Relaxed structures: Pb5STe4

Biaxial strain was applied to Pb5STe4 in the (001) plane. Positive strain is tensile. The atoms and the rest of the lattice relaxed, so that the only stress is the imposed one.

Pb5STe4 (I4/mmm), unstable to distortion according to a learned potential, relaxed in AM05 (SIESTA):
{"group": "I4/mmm", "cell": {"a": 4.531, "c": 31.922}, "sites": [["Pb", "2a", 0, 0, 0], ["Pb", "4e", 0, 0, 0.2022], ["Pb", "4e", 0, 0, 0.4074], ["S", "2b", 0, 0, 0.5], ["Te", "4e", 0, 0, 0.1], ["Te", "4e", 0, 0, 0.3031]]}

Pb5STe4 (I4/mmm), -1% biaxial strain in the (001) plane, relaxed in PBEsol (VASP):
{"group": "I4/mmm", "cell": {"a": 4.451, "c": 31.693}, "sites": [["Pb", "2a", 0, 0, 0], ["Pb", "4e", 0, 0, 0.2023], ["Pb", "4e", 0, 0, 0.4075], ["S", "2b", 0, 0, 0.5], ["Te", "4e", 0, 0, 0.1001], ["Te", "4e", 0, 0, 0.3033]]}

Pb5STe4 (I4/mmm), -1% biaxial strain in the (001) plane, relaxed in AM05 (SIESTA):
{"group": "I4/mmm", "cell": {"a": 4.485, "c": 31.951}, "sites": [["Pb", "2a", 0, 0, 0], ["Pb", "4e", 0, 0, 0.2026], ["Pb", "4e", 0, 0, 0.4076], ["S", "2b", 0, 0, 0.5], ["Te", "4e", 0, 0, 0.1003], ["Te", "4e", 0, 0, 0.3035]]}

Pb5STe4 (I4/mmm), +1% biaxial strain in the (001) plane, relaxed in PBEsol (VASP):
{"group": "I4/mmm", "cell": {"a": 4.54, "c": 31.619}, "sites": [["Pb", "2a", 0, 0, 0], ["Pb", "4e", 0, 0, 0.2018], ["Pb", "4e", 0, 0, 0.4074], ["S", "2b", 0, 0, 0.5], ["Te", "4e", 0, 0, 0.0997], ["Te", "4e", 0, 0, 0.3029]]}

Pb5STe4 (I4/mmm), +1% biaxial strain in the (001) plane, relaxed in AM05 (SIESTA):
{"group": "I4/mmm", "cell": {"a": 4.576, "c": 31.879}, "sites": [["Pb", "2a", 0, 0, 0], ["Pb", "4e", 0, 0, 0.2021], ["Pb", "4e", 0, 0, 0.4074], ["S", "2b", 0, 0, 0.5], ["Te", "4e", 0, 0, 0.0999], ["Te", "4e", 0, 0, 0.303]]}

Pb5STe4 (I4/mmm), +2% biaxial strain in the (001) plane, relaxed in PBEsol (VASP):
{"group": "I4/mmm", "cell": {"a": 4.585, "c": 31.583}, "sites": [["Pb", "2a", 0, 0, 0], ["Pb", "4e", 0, 0, 0.2016], ["Pb", "4e", 0, 0, 0.4074], ["S", "2b", 0, 0, 0.5], ["Te", "4e", 0, 0, 0.0996], ["Te", "4e", 0, 0, 0.3028]]}

Pb5STe4 (I4/mmm), +2% biaxial strain in the (001) plane, relaxed in AM05 (SIESTA):
{"group": "I4/mmm", "cell": {"a": 4.621, "c": 31.845}, "sites": [["Pb", "2a", 0, 0, 0], ["Pb", "4e", 0, 0, 0.2019], ["Pb", "4e", 0, 0, 0.4074], ["S", "2b", 0, 0, 0.5], ["Te", "4e", 0, 0, 0.0997], ["Te", "4e", 0, 0, 0.3029]]}

Pb5STe4 (I4/mmm), +2% biaxial strain in the (001) plane, other dimensions held, relaxed in PBEsol (VASP):
{"group": "I4/mmm", "cell": {"a": 4.585, "c": 31.655}, "sites": [["Pb", "2a", 0, 0, 0], ["Pb", "4e", 0, 0, 0.2017], ["Pb", "4e", 0, 0, 0.4074], ["S", "2b", 0, 0, 0.5], ["Te", "4e", 0, 0, 0.0995], ["Te", "4e", 0, 0, 0.3028]]}

Pb5STe4 (I4/mmm), +2% biaxial strain in the (001) plane, other dimensions held, relaxed in AM05 (SIESTA):
{"group": "I4/mmm", "cell": {"a": 4.621, "c": 31.922}, "sites": [["Pb", "2a", 0, 0, 0], ["Pb", "4e", 0, 0, 0.2019], ["Pb", "4e", 0, 0, 0.4074], ["S", "2b", 0, 0, 0.5], ["Te", "4e", 0, 0, 0.0997], ["Te", "4e", 0, 0, 0.3028]]}
